Relaxed structures: BaAuCu

In BaAuCu, one Au atom in 8 was replaced by Zn, Ag or Cd. All runs used one cell of 24 atoms, in which the atoms and the lattice relaxed.

BaAuCu (P-6m2), relaxed in HSE06:
{"group": "P-6m2", "cell": {"a": 4.616, "c": 4.431}, "sites": [["Au", "1b", 0, 0, 0.5], ["Ba", "1e", "2/3", "1/3", 0], ["Cu", "1d", "1/3", "2/3", 0.5]]}

BaAuCu (P-6m2), relaxed in HISS:
{"group": "P-6m2", "cell": {"a": 4.647, "c": 4.374}, "sites": [["Au", "1b", 0, 0, 0.5], ["Ba", "1e", "2/3", "1/3", 0], ["Cu", "1d", "1/3", "2/3", 0.5]]}

Zn substituting for Au in BaAuCu (P-6m2), 1 in 8, relaxed in r2SCAN:
{"group": "P-6m2", "cell": {"a": 9.04, "c": 8.998}, "sites": [["Au", "1d", "1/3", "2/3", 0.5], ["Au", "3j", 0.3364, 0.1682, 0], ["Au", "3k", 0.334, 0.167, 0.5], ["Ba", "2i", "2/3", "1/3", 0.2499], ["Ba", "6n", 0.1653, 0.3305, 0.2517], ["Cu", "1a", 0, 0, 0], ["Cu", "1b", 0, 0, 0.5], ["Cu", "3j", 0.0122, 0.5061, 0], ["Cu", "3k", 0.0004, 0.5002, 0.5], ["Zn", "1c", "1/3", "2/3", 0]]}

Zn substituting for Au in BaAuCu (P-6m2), 1 in 8, relaxed in PBEsol:
{"group": "P-6m2", "cell": {"a": 8.94, "c": 8.815}, "sites": [["Au", "1d", "1/3", "2/3", 0.5], ["Au", "3j", 0.3362, 0.1681, 0], ["Au", "3k", 0.3341, 0.167, 0.5], ["Ba", "2i", "2/3", "1/3", 0.2498], ["Ba", "6n", 0.1651, 0.3303, 0.2518], ["Cu", "1a", 0, 0, 0], ["Cu", "1b", 0, 0, 0.5], ["Cu", "3j", 0.0111, 0.5055, 0], ["Cu", "3k", 0.0005, 0.5003, 0.5], ["Zn", "1c", "1/3", "2/3", 0]]}

Zn substituting for Au in BaAuCu (P-6m2), 1 in 8, relaxed in HSE06:
{"group": "P-6m2", "cell": {"a": 9.208, "c": 8.931}, "sites": [["Au", "1b", 0, 0, 0.5], ["Au", "3j", 0.0024, 0.5012, 0], ["Au", "3k", 0.0006, 0.5003, 0.5], ["Ba", "2h", "1/3", "2/3", 0.2501], ["Ba", "6n", 0.3369, 0.1684, 0.252], ["Cu", "1e", "2/3", "1/3", 0], ["Cu", "1f", "2/3", "1/3", 0.5], ["Cu", "3j", 0.1618, 0.3235, 0], ["Cu", "3k", 0.1664, 0.3329, 0.5], ["Zn", "1a", 0, 0, 0]]}

Zn substituting for Au in BaAuCu (P-6m2), 1 in 8, relaxed in HISS:
{"group": "P-6m2", "cell": {"a": 9.225, "c": 8.928}, "sites": [["Au", "1b", 0, 0, 0.5], ["Au", "3j", 0.0024, 0.5012, 0], ["Au", "3k", 0.0006, 0.5003, 0.5], ["Ba", "2h", "1/3", "2/3", 0.2502], ["Ba", "6n", 0.3369, 0.1684, 0.252], ["Cu", "1e", "2/3", "1/3", 0], ["Cu", "1f", "2/3", "1/3", 0.5], ["Cu", "3j", 0.1616, 0.3232, 0], ["Cu", "3k", 0.1665, 0.3329, 0.5], ["Zn", "1a", 0, 0, 0]]}

Ag substituting for Au in BaAuCu (P-6m2), 1 in 8, relaxed in r2SCAN:
{"group": "P-6m2", "cell": {"a": 9.085, "c": 8.938}, "sites": [["Ag", "1c", "1/3", "2/3", 0], ["Au", "1d", "1/3", "2/3", 0.5], ["Au", "3j", 0.3321, 0.166, 0], ["Au", "3k", 0.3338, 0.1669, 0.5], ["Ba", "2i", "2/3", "1/3", 0.2501], ["Ba", "6n", 0.1657, 0.3313, 0.2512], ["Cu", "1a", 0, 0, 0], ["Cu", "1b", 0, 0, 0.5], ["Cu", "3j", 0.5011, 0.0022, 0], ["Cu", "3k", 0.0001, 0.5001, 0.5]]}

Ag substituting for Au in BaAuCu (P-6m2), 1 in 8, relaxed in PBEsol:
{"group": "P-6m2", "cell": {"a": 8.991, "c": 8.736}, "sites": [["Ag", "1c", "1/3", "2/3", 0], ["Au", "1d", "1/3", "2/3", 0.5], ["Au", "3j", 0.3322, 0.1661, 0], ["Au", "3k", 0.3338, 0.1669, 0.5], ["Ba", "2i", "2/3", "1/3", 0.25], ["Ba", "6n", 0.1657, 0.3313, 0.2511], ["Cu", "1a", 0, 0, 0], ["Cu", "1b", 0, 0, 0.5], ["Cu", "3j", 0.5009, 0.0019, 0], ["Cu", "3k", 0.0002, 0.5001, 0.5]]}

Ag substituting for Au in BaAuCu (P-6m2), 1 in 8, relaxed in HSE06:
{"group": "P-6m2", "cell": {"a": 9.292, "c": 8.768}, "sites": [["Ag", "1c", "1/3", "2/3", 0], ["Au", "1d", "1/3", "2/3", 0.5], ["Au", "3j", 0.332, 0.166, 0], ["Au", "3k", 0.3339, 0.167, 0.5], ["Ba", "2i", "2/3", "1/3", 0.2504], ["Ba", "6n", 0.1653, 0.3306, 0.2517], ["Cu", "1a", 0, 0, 0], ["Cu", "1b", 0, 0, 0.5], ["Cu", "3j", 0.5014, 0.0027, 0], ["Cu", "3k", 0.0002, 0.5001, 0.5]]}

Ag substituting for Au in BaAuCu (P-6m2), 1 in 8, relaxed in HISS:
{"group": "P-6m2", "cell": {"a": 9.312, "c": 8.762}, "sites": [["Ag", "1a", 0, 0, 0], ["Au", "1b", 0, 0, 0.5], ["Au", "3j", 0.5007, 0.0014, 0], ["Au", "3k", 0.0006, 0.5003, 0.5], ["Ba", "2h", "1/3", "2/3", 0.2505], ["Ba", "6n", 0.3362, 0.1681, 0.2517], ["Cu", "1e", "2/3", "1/3", 0], ["Cu", "1f", "2/3", "1/3", 0.5], ["Cu", "3j", 0.1682, 0.3364, 0], ["Cu", "3k", 0.1665, 0.3331, 0.5]]}

Cd substituting for Au in BaAuCu (P-6m2), 1 in 8, relaxed in r2SCAN:
{"group": "P-6m2", "cell": {"a": 9.093, "c": 9.011}, "sites": [["Au", "1b", 0, 0, 0.5], ["Au", "3j", 0.5003, 0.0007, 0], ["Au", "3k", 0.0014, 0.5007, 0.5], ["Ba", "2h", "1/3", "2/3", 0.2515], ["Ba", "6n", 0.3393, 0.1696, 0.2541], ["Cd", "1a", 0, 0, 0], ["Cu", "1e", "2/3", "1/3", 0], ["Cu", "1f", "2/3", "1/3", 0.5], ["Cu", "3j", 0.1688, 0.3377, 0], ["Cu", "3k", 0.1663, 0.3325, 0.5]]}

Cd substituting for Au in BaAuCu (P-6m2), 1 in 8, relaxed in PBEsol:
{"group": "P-6m2", "cell": {"a": 8.992, "c": 8.825}, "sites": [["Au", "1d", "1/3", "2/3", 0.5], ["Au", "3j", 0.3323, 0.1661, 0], ["Au", "3k", 0.3348, 0.1674, 0.5], ["Ba", "2i", "2/3", "1/3", 0.2513], ["Ba", "6n", 0.1636, 0.3271, 0.2542], ["Cd", "1c", "1/3", "2/3", 0], ["Cu", "1a", 0, 0, 0], ["Cu", "1b", 0, 0, 0.5], ["Cu", "3j", 0.5023, 0.0047, 0], ["Cu", "3k", 0.001, 0.5005, 0.5]]}

Cd substituting for Au in BaAuCu (P-6m2), 1 in 8, relaxed in HSE06:
{"group": "P-6m2", "cell": {"a": 9.257, "c": 8.945}, "sites": [["Au", "1d", "1/3", "2/3", 0.5], ["Au", "3j", 0.3328, 0.1664, 0], ["Au", "3k", 0.3345, 0.1673, 0.5], ["Ba", "2i", "2/3", "1/3", 0.2514], ["Ba", "6n", 0.1635, 0.3269, 0.2545], ["Cd", "1c", "1/3", "2/3", 0], ["Cu", "1a", 0, 0, 0], ["Cu", "1b", 0, 0, 0.5], ["Cu", "3j", 0.502, 0.0039, 0], ["Cu", "3k", 0.0008, 0.5004, 0.5]]}

Cd substituting for Au in BaAuCu (P-6m2), 1 in 8, relaxed in HISS:
{"group": "P-6m2", "cell": {"a": 9.274, "c": 8.943}, "sites": [["Au", "1b", 0, 0, 0.5], ["Au", "3j", 0.5002, 0.0005, 0], ["Au", "3k", 0.0012, 0.5006, 0.5], ["Ba", "2h", "1/3", "2/3", 0.2515], ["Ba", "6n", 0.3397, 0.1699, 0.2544], ["Cd", "1a", 0, 0, 0], ["Cu", "1e", "2/3", "1/3", 0], ["Cu", "1f", "2/3", "1/3", 0.5], ["Cu", "3j", 0.1684, 0.3368, 0], ["Cu", "3k", 0.1663, 0.3325, 0.5]]}
